Relaxed structures: La2AuGe

Films of La2AuGe with (110) faces were cut to different thicknesses. Each has the bulk's composition, and bare surfaces. Indices refer to the conventional cell of the ordered crystal (Fm-3m). The in-plane lattice was held at the bulk's, and all atoms relaxed.

La2AuGe (Fm-3m), relaxed in PBEsol:
{"group": "Fm-3m", "cell": {"a": 7.431}, "sites": [["Au", "4a", 0, 0, 0], ["Ge", "4b", 0, 0, 0.5], ["La", "8c", 0.25, 0.25, 0.25]]}

The (110) surface of La2AuGe (Fm-3m), 5.3 Å film, relaxed in r2SCAN:
8
Lattice="5.3372 0 0 0 7.548 0 0 0 15.6273" pbc="T T F"
La 0 1.864 6.435
La 0 5.684 6.435
Ge 2.669 0 6.664
Au 2.669 3.774 6.777
Au 0 0 8.851
Ge 0 3.774 8.964
La 2.669 1.91 9.193
La 2.669 5.638 9.193

The (110) surface of La2AuGe (Fm-3m), 5.3 Å film, relaxed in PBEsol:
8
Lattice="5.2543 0 0 0 7.4307 0 0 0 15.6273" pbc="T T F"
La 0 1.869 6.402
La 0 5.562 6.402
Ge 2.627 0 6.71
Au 2.627 3.715 6.871
Au 0 0 8.756
Ge 0 3.715 8.917
La 2.627 1.847 9.226
La 2.627 5.584 9.226

The (110) surface of La2AuGe (Fm-3m), 7.9 Å film, relaxed in r2SCAN:
12
Lattice="5.3372 0 0 0 7.548 0 0 0 18.2547" pbc="T T F"
Ge 2.669 0 6.447
La 0 1.842 6.49
La 0 5.706 6.49
Au 2.669 3.774 6.651
Au 0 0 9.127
La 2.669 1.886 9.127
Ge 0 3.774 9.127
La 2.669 5.662 9.127
Au 2.669 3.774 11.603
Ge 2.669 0 11.808
La 0 1.842 11.765
La 0 5.706 11.765

The (110) surface of La2AuGe (Fm-3m), 7.9 Å film, relaxed in PBEsol:
12
Lattice="5.2543 0 0 0 7.4307 0 0 0 18.2547" pbc="T T F"
Ge 2.627 0 6.48
La 0 1.84 6.514
La 0 5.591 6.514
Au 2.627 3.715 6.697
Au 0 0 9.127
La 2.627 1.847 9.127
Ge 0 3.715 9.127
La 2.627 5.584 9.127
Au 2.627 3.715 11.557
La 0 1.84 11.741
La 0 5.591 11.741
Ge 2.627 0 11.774

The (110) surface of La2AuGe (Fm-3m), 10.5 Å film, relaxed in r2SCAN:
16
Lattice="5.3372 0 0 0 7.548 0 0 0 20.882" pbc="T T F"
La 0 1.925 6.421
La 0 5.623 6.421
Ge 2.669 0 6.602
Au 2.669 3.774 6.729
Au 0 0 8.782
Ge 0 3.774 9.002
La 2.669 1.883 9.245
La 2.669 5.665 9.245
La 0 1.891 11.637
La 0 5.657 11.637
Ge 2.669 0 11.88
Au 2.669 3.774 12.1
Au 0 0 14.153
Ge 0 3.774 14.28
La 2.669 1.849 14.461
La 2.669 5.699 14.461

The (110) surface of La2AuGe (Fm-3m), 10.5 Å film, relaxed in PBEsol:
16
Lattice="5.2543 0 0 0 7.4307 0 0 0 20.882" pbc="T T F"
La 0 1.922 6.433
La 0 5.509 6.433
Ge 2.627 0 6.697
Au 2.627 3.715 6.855
Au 0 0 8.729
Ge 0 3.715 8.963
La 2.627 1.842 9.322
La 2.627 5.589 9.322
La 0 1.874 11.56
La 0 5.557 11.56
Ge 2.627 0 11.919
Au 2.627 3.715 12.153
Au 0 0 14.027
Ge 0 3.715 14.185
La 2.627 1.793 14.449
La 2.627 5.637 14.449
